Crystal record: Cd8TeSe4S3 (P3m1)

This crystal was built from CdSe (P63mc) by making a 1 + 1 superlattice of Se and S (0001) planes, then replacing 25% of the S by Te in an ordered pattern.

Method
The geometry is from r2SCAN (VASP, 450 eV cutoff) under symmetry constraints. Single-point runs followed with the hybrid HSE06 (VASP). Values from PBEsol (VASP) follow a separate relaxation.

Computing times, on virtual CPUs of a shared Intel Xeon server
Method | k-points | One run
r2SCAN (VASP) | 4×4×4 | not given
r2SCAN (GPAW) | 4×4×4 | 3.3 min on 8 CPUs
PBEsol (VASP) | 4×4×4 | not given
HSE06 (VASP) | 2×2×2 | not given
One run is the wall time to compute the 16-atom cell from scratch, at fixed geometry with those k-points, plus any analysis of its bands, orbitals and charges, which differs between methods.

Spin-orbit coupling is left out of the properties listed below, though the crystal holds Te. The formation energy's elemental references include the S8 molecule.

Properties
Property | Method and value
Band gap (eV) | r2SCAN gives 1.17, HSE06 gives 1.66, PBEsol gives 0.64
Formation energy (eV/atom) | r2SCAN gives −0.733, PBEsol gives −0.547
Volume per atom (Å³) | r2SCAN gives 28.29, PBEsol gives 27.57
Harmonic-mean electron mass (m_e) | r2SCAN gives 0.114, PBEsol gives 0.072
Harmonic-mean hole mass (m_e) | r2SCAN gives 0.31, PBEsol gives 0.21

In r2SCAN the gap is direct in this ordered cell; the valence edge is mainly Se p and S p.

Stability
At 0 K, the machine-learned potential PET-OMAD-S+D3(BJ) finds no imaginary vibration in a supercell of 32 atoms.

Structure
The crystal is trigonal, P3m1 (No. 156), with a = 8.622 Å, c = 7.030 Å. Its sites are Te 1a (0, 0, 0.370); S 3d (0.5018, 0.0035, 0.380); Se 3d (0.1713, 0.3426, 0.875), 1c (2/3, 1/3, 0.879); Cd 1a (0, 0, 0.969), 3d (0.5009, 0.0018, 0.016), 3d (0.1774, 0.3547, 0.497), 1c (2/3, 1/3, 0.497).